Crystal record: AuInS2 (P42/m)

AuInS2 was built from AuAlS2 (P42/m) by replacing Al by In.

r2SCAN: meta-GGA DFT (VASP), gave the structure
HSE06: hybrid DFT (VASP), at the r2SCAN geometry
PBEsol: plane-wave DFT (Quantum ESPRESSO), relaxed for itself
MACE-MPA-0: machine-learned potential, relaxed for itself

Computing times, on virtual CPUs of a shared Intel Xeon server
Method | k-points | One run
r2SCAN (VASP) | 5×5×5 | not given
PBEsol (Quantum ESPRESSO) | 5×5×5 | 3.9 min on 2 CPUs
r2SCAN+rVV10 (VASP) | 5×5×5 | not given
MN15-L (VASP) | 5×5×5 | not given
DD-RSH-CAM (VASP) | 3×3×3 | not given
HSE06 (VASP) | 3×3×3 | not given
MACE-MPA-0 | n/a | under 1 s on 1 CPU
One run is the wall time to compute the 8-atom cell from scratch, at fixed geometry with those k-points, plus any analysis of its bands, orbitals and charges, which differs between methods. One run of DD-RSH-CAM (VASP) leaves out the run for its permittivity.

The formation energy's elemental references include the S8 molecule.

Band gap (eV): r2SCAN gives 3.12, HSE06 gives 3.82, PBEsol gives 2.69
Formation energy (eV/atom): r2SCAN gives −0.475, PBEsol gives −0.327, MACE-MPA-0 gives −0.382
Volume per atom (Å³): r2SCAN gives 29.84, PBEsol gives 28.62, MACE-MPA-0 gives 33.46
Mean static permittivity: PBEsol gives 7.0
Bulk modulus (GPa): PBEsol gives 9, MACE-MPA-0 gives 9
Harmonic-mean electron mass (m_e): r2SCAN gives 0.953, PBEsol gives 0.910
Harmonic-mean hole mass (m_e): PBEsol gives 0.92
Long-wavelength refractive index: PBEsol gives 2.26
Shear modulus (GPa): PBEsol gives 5, MACE-MPA-0 gives 5

In r2SCAN the gap is indirect; the valence edge is mainly Au d and S p; the conduction edge is mainly In s and S p. Local-orbital PBEsol in the program GPAW disagrees on the harmonic-mean electron mass, giving 1.389 m_e.

At 0 K, r2SCAN finds no imaginary vibration at the zone centre.

The crystal is tetragonal (P42/m). Its primitive cell in extended XYZ format, in Å:
8
Lattice="5.9187 0 0 0 5.9187 0 0 0 6.8151" pbc="T T T"
In 0 0 1.704
In 0 0 5.111
S 1.448 1.166 0
S 4.471 4.752 0
S 4.752 1.448 3.408
S 1.166 4.471 3.408
Au 0 2.959 0
Au 2.959 0 3.408

In has 4 S at 2.52 Å.